Computed properties of Hf5Ni4Ge (P4/mmm)

Hf5Ni4Ge was built from Hf5Fe4Ga (P4/mmm) by replacing Ga by Ge, then replacing Fe by Ni.

How was it computed?
Our DFT code relaxed the cell in PBEsol, with our DFT code's soft PAW datasets, plane waves to 420 eV, Gaussian smearing of 0.1 eV. That geometry also served for the hybrid HSE06 (our DFT code). A copy was also relaxed with the machine-learned potential PET-OMat-S.

Computing times, on virtual CPUs of a shared AMD EPYC server
Method | k-points | One run
PBEsol (our DFT code) | 11×11×2 | 55 s on 1 CPU
r2SCAN (GPAW) | 11×11×2 | not given
HSE06 (our DFT code) | 10×10×2 | 50 s on 8 CPUs
HISS (our DFT code) | 10×10×2 | 51 s on 8 CPUs
PET-OMat-S | n/a | under 1 s on 1 CPU
One run is the wall time to compute the 10-atom cell from scratch, at fixed geometry with those k-points, plus any analysis of its bands, orbitals and charges, which differs between methods.

A machine-learned potential finds that this structure, once disturbed, distorts and gains at least 36 meV per atom. The properties listed below are for a state with no moment on Ni. HSE06 tends to make a metal's bands too wide and its moments too large, so a GGA is often nearer to measurement. The density of states is a broadened average over interpolated bands, and can be 20% or more from the value at the Fermi level itself.

Where are the atoms?
The crystal is tetragonal (P4/mmm). Its primitive cell in POSCAR format:
Hf5Ni4Ge
1.0
3.0959 0 0
0 3.0959 0
0 0 16.6601
Ni Ge Hf
4 1 5
Direct
0.5 0.5 0.1005
0.5 0.5 0.8995
0.5 0.5 0.2803
0.5 0.5 0.7197
0.5 0.5 0.5
0 0 0
0 0 0.1925
0 0 0.8075
0 0 0.387
0 0 0.613

What is known of its stability?
At 0 K, PBEsol finds no imaginary vibration at the zone centre, though PET-OMat-S finds it unstable, with imaginary vibration in a supercell of 40 atoms (down to 54i cm⁻¹).

What does the calculation predict?
Property | Method and value
Formation energy (eV/atom) | PBEsol gives −0.419, PET-OMat-S gives −0.404
Volume per atom (Å³) | PBEsol gives 15.97, PET-OMat-S gives 16.49
Bulk modulus (GPa) | PET-OMat-S gives 135
Density of states at E_F (states/eV per atom) | PBEsol gives 0.81, HSE06 gives 0.50

It has no band gap in PBEsol, and the states at the Fermi level are mainly Hf d and Ni d. It has none in HSE06 or HISS either.